Relaxed structures: SnSiGe2

In SnSiGe2, one Sn atom in 9 was replaced by Al, Ga or Bi. All runs used one cell of 36 atoms, in which the atoms and the lattice relaxed.

Al substituting for Sn in SnSiGe2 (P3m1), 1 in 9, relaxed in PBEsol (GPAW):
{"group": "R3m", "cell": {"a": 12.279, "c": 20.392}, "sites": [["Al", "3a", 0, 0, 0.0351], ["Ge", "3a", 0, 0, 0.239], ["Ge", "3a", 0, 0, 0.572], ["Ge", "3a", 0, 0, 0.9119], ["Ge", "9b", 0.2189, 0.1094, 0.8667], ["Ge", "9b", 0.2219, 0.4438, 0.1997], ["Ge", "9b", 0.2222, 0.4444, 0.8654], ["Ge", "18c", 0, 0.3326, 0.9057], ["Si", "9b", 0.2117, 0.1058, 0.0804], ["Si", "9b", 0.2219, 0.4438, 0.0813], ["Si", "9b", 0.222, 0.4441, 0.415], ["Sn", "3a", 0, 0, 0.3683], ["Sn", "3a", 0, 0, 0.7015], ["Sn", "18c", 0.0032, 0.3347, 0.7021]]}

Ga substituting for Sn in SnSiGe2 (P3m1), 1 in 9, relaxed in PBEsol (GPAW):
{"group": "R3m", "cell": {"a": 12.274, "c": 20.366}, "sites": [["Ga", "3a", 0, 0, 0.0353], ["Ge", "3a", 0, 0, 0.2387], ["Ge", "3a", 0, 0, 0.5722], ["Ge", "3a", 0, 0, 0.9132], ["Ge", "9b", 0.2188, 0.1094, 0.8673], ["Ge", "9b", 0.2219, 0.111, 0.1982], ["Ge", "9b", 0.222, 0.444, 0.1997], ["Ge", "18c", 0.0003, 0.333, 0.9056], ["Si", "9b", 0.2104, 0.1052, 0.0796], ["Si", "9b", 0.222, 0.444, 0.0813], ["Si", "9b", 0.2221, 0.4442, 0.4154], ["Sn", "3a", 0, 0, 0.3681], ["Sn", "3a", 0, 0, 0.7018], ["Sn", "18c", 0.0031, 0.3347, 0.7021]]}

Bi substituting for Sn in SnSiGe2 (P3m1), 1 in 9, relaxed in PBEsol (GPAW):
{"group": "R3m", "cell": {"a": 12.39, "c": 20.429}, "sites": [["Bi", "3a", 0, 0, 0.368], ["Ge", "3a", 0, 0, 0.2321], ["Ge", "3a", 0, 0, 0.5723], ["Ge", "3a", 0, 0, 0.9056], ["Ge", "9b", 0.2207, 0.4413, 0.8663], ["Ge", "9b", 0.2218, 0.1109, 0.8671], ["Ge", "9b", 0.2221, 0.4443, 0.2013], ["Ge", "18c", 0.0005, 0.3334, 0.572], ["Si", "9b", 0.2183, 0.4366, 0.083], ["Si", "9b", 0.2217, 0.1109, 0.7484], ["Si", "9b", 0.222, 0.111, 0.081], ["Sn", "3a", 0, 0, 0.0355], ["Sn", "3a", 0, 0, 0.7024], ["Sn", "18c", 0.0003, 0.3318, 0.7018]]}
